Relaxed structures: SnGeO4

In SnGeO4, every Ge atom was replaced by Si or Hf. Each began in the structure of SnGeO4, and the atoms and the lattice relaxed within its symmetry.

SnHfO4 (Cmmm), held on the lattice of SnGeO4, relaxed in PBE (VASP):
{"group": "Cmmm", "cell": {"a": 6.527, "b": 6.645, "c": 3.087}, "sites": [["Hf", "2c", 0, 0.5, 0.5], ["O", "4h", 0.1956, 0, 0.5], ["O", "4i", 0, 0.3024, 0], ["Sn", "2a", 0, 0, 0]]}
